TaW2CN2 (P-6m2)

TaW2CN2 was modelled from TaNb2CN2 (P-6m2; itself made from NbN by substitution) by replacing Nb by W.

Structure relaxed by PBEsol in the program VASP. Relaxed separately: the machine-learned potential PET-OMAD-S.

Computing times, on virtual CPUs of a shared server
Method | k-points | One run
PBEsol (VASP) | 13×13×4 | not given
rSCAN (GPAW) | 13×13×4 | 5.9 min on 2 CPUs
PET-OMAD-S | n/a | under 1 s on 1 CPU
One run is the wall time to compute the 6-atom cell from scratch, at fixed geometry with those k-points, plus any analysis of its bands, orbitals and charges, which differs between methods.

The formation energy's elemental references include diamond-cubic C. The plasma energy is the unscreened one, from the bands' slopes on the Fermi surface, which was sampled on a fine grid of its own, and not on the k-mesh. It is not the plasmon's energy, which is shifted by transitions between bands. Among metals that have been measured, Drude fits to optical data mostly come within 10% of such values for simple and noble metals. They are up to about 40% lower for transition metals and their compounds, and lower still for strongly correlated ones. The mean over directions is a root mean square. Spin-orbit coupling can matter with Ta and W: in tests on metals with 5d elements, it lowered the plasma energy by 5% typically and 17% at most. The product ρλ of resistivity and mean free path follows from the Fermi surface alone, which was sampled on a fine grid of its own, and not on the k-mesh. It assumes one mean free path λ for all electrons, and gives neither ρ nor λ by itself. The smaller it is, the less resistivity a thin film's or wire's surfaces add. As a guide to real films it is rough: among metals that have been measured, fits to resistivity against thickness match it for some, and are larger for most, at times tenfold. The mean over directions is a harmonic one. Spin-orbit coupling can matter with Ta and W: in tests on W and Pt, it raised ρλ by 10 to 25%.

{"space_group": "P-6m2 (No. 187)", "abc_angstrom": [2.898, 2.898, 8.523], "angles": [90, 90, 120], "sites": [["C", "1e", 0.6667, 0.3333, 0], ["N", "2i", 0.6667, 0.3333, 0.3301], ["W", "2g", 0, 0, 0.164], ["Ta", "1b", 0, 0, 0.5]]}

Property | Method and value
Formation energy (eV/atom) | PBEsol gives −0.689, PET-OMAD-S gives −0.684
Volume per atom (Å³) | PBEsol gives 10.33, PET-OMAD-S gives 10.34
Drude plasma energy (mean over directions), in eV | PBEsol gives 4.75
Resistivity times mean free path, ρλ (mean over directions), in 10⁻¹⁶ Ω m² | PBEsol gives 12.1

It has no band gap in PBEsol, and the states at the Fermi level are mainly W d and Ta d.

At 0 K, PBEsol finds no imaginary vibration at the zone centre.